Ag3As (Pmmn)

This crystal was modelled from Ag3Sb (Pmmn) by replacing Sb by As.

Our DFT code relaxed the cell in r2SCAN, with our DFT code's soft PAW datasets, plane waves to 500 eV, Gaussian smearing of 0.1 eV. A copy was also relaxed with PBEsol (our DFT code), the machine-learned potential MACE-MPA-0 and r2SCAN-L (VASP).

Computing times, on virtual CPUs of a shared AMD EPYC server
Method | k-points | One run
r2SCAN (our DFT code) | 7×6×7 | 71 s on 1 CPU
r2SCAN (VASP) | 7×6×7 | not given
PBEsol (our DFT code) | 7×6×7 | 50 s on 1 CPU
rSCAN (VASP) | 7×6×7 | not given
r2SCAN-L (VASP) | 7×6×7 | not given
HSE12 (our DFT code) | 6×5×6 | 58 s on 6 CPUs
HSE06 (our DFT code) | 6×5×6 | 57 s on 6 CPUs
MACE-MPA-0 | n/a | under 1 s on 1 CPU
One run is the wall time to compute the 8-atom cell from scratch, at fixed geometry with those k-points, plus any analysis of its bands, orbitals and charges, which differs between methods.

r2SCAN-L is an orbital-free form of r2SCAN, which takes the density's Laplacian in place of the kinetic energy density. The density of states is a broadened average over interpolated bands, and can be 20% or more from the value at the Fermi level itself.

The crystal is orthorhombic, Pmmn (No. 59, origin choice 1), with a = 4.756 Å, b = 5.798 Å, c = 5.162 Å. Its sites are Ag 2a (0, 0, 0.845), 4e (0, 0.249, 0.345); As 2b (1/2, 0, 0.177).

At 0 K, r2SCAN finds no imaginary vibration at the zone centre. In r2SCAN it is unstable against its elements.

Formation energy (eV/atom): r2SCAN gives 0.082, PBEsol gives 0.076, MACE-MPA-0 gives 0.079, r2SCAN-L gives 0.089
Volume per atom (Å³): r2SCAN gives 17.79, PBEsol gives 17.08, MACE-MPA-0 gives 18.37, r2SCAN-L gives 18.20
Bulk modulus (GPa): PBEsol gives 109, MACE-MPA-0 gives 76
Density of states at E_F (states/eV per atom): r2SCAN gives 0.20, PBEsol gives 0.25, r2SCAN-L gives 0.22
Shear modulus (GPa): PBEsol gives 23, MACE-MPA-0 gives 16
Debye temperature from elasticity (K): PBEsol gives 202, MACE-MPA-0 gives 168
Highest phonon at Γ (cm⁻¹): r2SCAN gives 147, PBEsol gives 161, MACE-MPA-0 gives 136

It has no band gap in r2SCAN. It has none in HSE12 or HSE06 either.